Relaxed structures: CdTe

A uniaxial stress strained CdTe along [110]. Positive strain is tensile. The atoms and the rest of the lattice relaxed, so that the only stress is the imposed one.

CdTe (F-43m), +0.8% uniaxial strain along [110], relaxed in PBEsol (Quantum ESPRESSO):
{"group": "Imm2", "cell": {"a": 4.59, "b": 4.627, "c": 6.457}, "sites": [["Cd", "2a", 0, 0, 0.9992], ["Te", "2b", 0, 0.5, 0.7508]]}

CdTe (F-43m), +0.8% uniaxial strain along [110], relaxed in PBE+D4 (VASP):
{"group": "Imm2", "cell": {"a": 4.609, "b": 4.645, "c": 6.479}, "sites": [["Cd", "2a", 0, 0, 0.9992], ["Te", "2b", 0, 0.5, 0.7508]]}

CdTe (F-43m), +0.8% uniaxial strain along [110], relaxed in r2SCAN+D3(BJ) (VASP):
{"group": "Imm2", "cell": {"a": 4.612, "b": 4.649, "c": 6.485}, "sites": [["Cd", "2a", 0, 0, 0.9992], ["Te", "2b", 0, 0.5, 0.7508]]}

CdTe (F-43m), +0.8% uniaxial strain along [110], relaxed in PBEsol+D3 (SIESTA):
{"group": "Imm2", "cell": {"a": 4.529, "b": 4.565, "c": 6.367}, "sites": [["Cd", "2a", 0, 0, 0.9991], ["Te", "2b", 0, 0.5, 0.7509]]}

CdTe (F-43m), +1.6% uniaxial strain along [110], relaxed in PBEsol (Quantum ESPRESSO):
{"group": "Imm2", "cell": {"a": 4.59, "b": 4.664, "c": 6.421}, "sites": [["Cd", "2a", 0, 0, 0.9984], ["Te", "2b", 0, 0.5, 0.7516]]}

CdTe (F-43m), +1.6% uniaxial strain along [110], relaxed in PBE+D4 (VASP):
{"group": "Imm2", "cell": {"a": 4.609, "b": 4.682, "c": 6.441}, "sites": [["Cd", "2a", 0, 0, 0.9983], ["Te", "2b", 0, 0.5, 0.7517]]}

CdTe (F-43m), +1.6% uniaxial strain along [110], relaxed in r2SCAN+D3(BJ) (VASP):
{"group": "Imm2", "cell": {"a": 4.613, "b": 4.686, "c": 6.448}, "sites": [["Cd", "2a", 0, 0, 0.9984], ["Te", "2b", 0, 0.5, 0.7516]]}

CdTe (F-43m), +1.6% uniaxial strain along [110], relaxed in PBEsol+D3 (SIESTA):
{"group": "Imm2", "cell": {"a": 4.529, "b": 4.602, "c": 6.328}, "sites": [["Cd", "2a", 0, 0, 0.0018], ["Te", "2b", 0, 0.5, 0.2482]]}

CdTe (F-43m), +2.4% uniaxial strain along [110], relaxed in PBEsol (Quantum ESPRESSO):
{"group": "Imm2", "cell": {"a": 4.591, "b": 4.701, "c": 6.384}, "sites": [["Cd", "2a", 0, 0, 0.9976], ["Te", "2b", 0, 0.5, 0.7524]]}

CdTe (F-43m), +2.4% uniaxial strain along [110], relaxed in PBE+D4 (VASP):
{"group": "Imm2", "cell": {"a": 4.611, "b": 4.719, "c": 6.401}, "sites": [["Cd", "2a", 0, 0, 0.9975], ["Te", "2b", 0, 0.5, 0.7525]]}

CdTe (F-43m), +2.4% uniaxial strain along [110], relaxed in r2SCAN+D3(BJ) (VASP):
{"group": "Imm2", "cell": {"a": 4.614, "b": 4.723, "c": 6.409}, "sites": [["Cd", "2a", 0, 0, 0.9976], ["Te", "2b", 0, 0.5, 0.7524]]}

CdTe (F-43m), +2.4% uniaxial strain along [110], relaxed in PBEsol+D3 (SIESTA):
{"group": "Imm2", "cell": {"a": 4.53, "b": 4.638, "c": 6.286}, "sites": [["Cd", "2a", 0, 0, 0.9973], ["Te", "2b", 0, 0.5, 0.7527]]}

CdTe (F-43m), +2.4% uniaxial strain along [110], other dimensions held, relaxed in PBEsol (Quantum ESPRESSO):
{"group": "Imm2", "cell": {"a": 4.591, "b": 4.701, "c": 6.492}, "sites": [["Cd", "2a", 0, 0, 0.9977], ["Te", "2b", 0, 0.5, 0.7523]]}

CdTe (F-43m), +2.4% uniaxial strain along [110], other dimensions held, relaxed in PBE+D4 (VASP):
{"group": "Imm2", "cell": {"a": 4.608, "b": 4.719, "c": 6.517}, "sites": [["Cd", "2a", 0, 0, 0.9976], ["Te", "2b", 0, 0.5, 0.7524]]}

CdTe (F-43m), +2.4% uniaxial strain along [110], other dimensions held, relaxed in r2SCAN+D3(BJ) (VASP):
{"group": "Imm2", "cell": {"a": 4.612, "b": 4.723, "c": 6.522}, "sites": [["Cd", "2a", 0, 0, 0.9977], ["Te", "2b", 0, 0.5, 0.7523]]}

CdTe (F-43m), +2.4% uniaxial strain along [110], other dimensions held, relaxed in PBEsol+D3 (SIESTA):
{"group": "Imm2", "cell": {"a": 4.529, "b": 4.638, "c": 6.405}, "sites": [["Cd", "2a", 0, 0, 0.9973], ["Te", "2b", 0, 0.5, 0.7527]]}
